Crystal record: MnFe2Ni (P4mm)

The starting structure is that of Fe (Im-3m), with 1/4 of the Fe replaced by Ni and 1/4 of the Fe replaced by Mn in one ordered arrangement.

We optimised the atoms and lattice with plane-wave PBE in VASP, keeping the symmetry. For comparison we relaxed it with the machine-learned potential PET-OMat-S.

Computing times, on virtual CPUs of a shared server
Method | k-points | One run
PBE (VASP) | 14×14×5 | 3.9 min on 1 CPU
PET-OMat-S | n/a | under 1 s on 1 CPU
One run is the wall time to compute the 4-atom cell from scratch, at fixed geometry with those k-points, plus any analysis of its bands, orbitals and charges, which differs between methods.

The formation energy's elemental references include antiferromagnetic fcc Mn. The plasma energy is the unscreened one, from the bands' slopes on the Fermi surface, which was sampled on a fine grid of its own, and not on the k-mesh. It is not the plasmon's energy, which is shifted by transitions between bands. Among metals that have been measured, Drude fits to optical data mostly come within 10% of such values for simple and noble metals. They are up to about 40% lower for transition metals and their compounds, and lower still for strongly correlated ones. The mean over directions is a root mean square. The spins were started parallel, and another order may lie lower.

The crystal is tetragonal (P4mm). Its primitive cell in JSON:
{"lattice_angstrom": [[1.746, -1.746, 0.0], [1.746, 1.746, 0.0], [0.0, 0.0, 7.0974]], "species": ["Mn", "Fe", "Fe", "Ni"], "fractional": [[0.0, 0.0, 0.4912], [0.0, 0.0, 0.0042], [0.5, 0.5, 0.2591], [0.5, 0.5, 0.7454]]}

Property | PBE | PET-OMat-S
Formation energy (eV/atom) | 0.060 | 0.024
Spin moment per atom (μB) | 0.85 | n/a
Volume per atom (Å³) | 10.82 | 10.79
Drude plasma energy (mean over directions), in eV | 5.31 | n/a

It has no band gap in PBE, and the states at the Fermi level are mainly Fe d and Mn d. The force field MEAM disagrees on the volume per atom, giving 11.77 Å³. r2SCAN in the program GPAW has no result, as it didn't converge within the allowed steps.

At 0 K, PET-OMat-S finds no imaginary vibration in a supercell of 64 atoms. In PBE it is unstable against its elements.